Relaxed structures: Sn3GeSi2N8

In Sn3GeSi2N8, one Sn atom in 6 (6-fold site) was replaced by Sb or Bi. All runs used one cell of 28 atoms, in which the atoms and the lattice relaxed.

Sb substituting for Sn (6-fold site) in Sn3GeSi2N8 (Imm2), 1 in 6, relaxed in PBEsol (VASP):
28
Lattice="0 -5.9235 0 0.0165 0 -6.1834 8.4946 0 -0.0234" pbc="T T T"
N 5.114 -4.528 -6.163
Sn 6.417 -2.962 -6.191
N 5.114 -1.396 -6.163
N 3.216 -2.962 -4.896
N 3.243 0 -4.894
Sn 1.079 -2.962 -4.647
Sb 5.325 0 -4.644
N 7.449 -2.962 -4.377
N 7.415 0 -4.417
N 5.463 -4.461 -3.133
N 0.837 -4.375 -3.099
Si 7.456 -4.43 -3.108
Ge 4.254 -2.962 -3.129
N 0.837 -1.548 -3.099
N 5.463 -1.463 -3.133
Si 7.456 -1.494 -3.108
Sn 2.137 0 -3.08
N 7.426 -2.962 -1.841
N 7.448 0 -1.815
Sn 5.324 0 -1.562
Sn 1.076 -2.962 -1.547
N 3.227 -2.962 -1.307
N 3.21 0 -1.271
N 1.24 -4.444 -0.004
Si 3.187 -4.446 -0.014
N 1.24 -1.48 -0.004
Si 3.187 -1.477 -0.014
Ge 0.049 0 -0.038

Bi substituting for Sn (6-fold site) in Sn3GeSi2N8 (Imm2), 1 in 6, relaxed in PBEsol (VASP):
28
Lattice="0 -5.989 0 -0.0249 0 -6.174 8.5488 0 0.0347" pbc="T T T"
Ge 0.067 0 -6.168
N 3.117 0 -4.912
N 3.193 -2.994 -4.846
Sn 1.059 -2.994 -4.631
Bi 5.33 0 -4.606
N 7.57 0 -4.373
N 7.475 -2.994 -4.333
N 0.818 -4.412 -3.082
N 0.818 -1.577 -3.082
Sn 2.082 0 -3.075
Si 7.503 -4.463 -3.03
N 5.528 -4.447 -2.998
Ge 4.312 -2.994 -3.029
N 5.528 -1.542 -2.998
Si 7.503 -1.526 -3.03
N 7.496 -2.994 -1.759
N 7.489 0 -1.726
Sn 1.07 -2.994 -1.54
Sn 5.342 0 -1.528
N 3.206 -2.994 -1.335
N 3.207 0 -1.285
N 1.245 -4.48 -0.004
Si 3.185 -4.5 -0.01
N 5.076 -4.524 -0.036
Sn 6.409 -2.994 0.025
N 1.245 -1.509 -0.004
Si 3.185 -1.489 -0.01
N 5.076 -1.465 -0.036
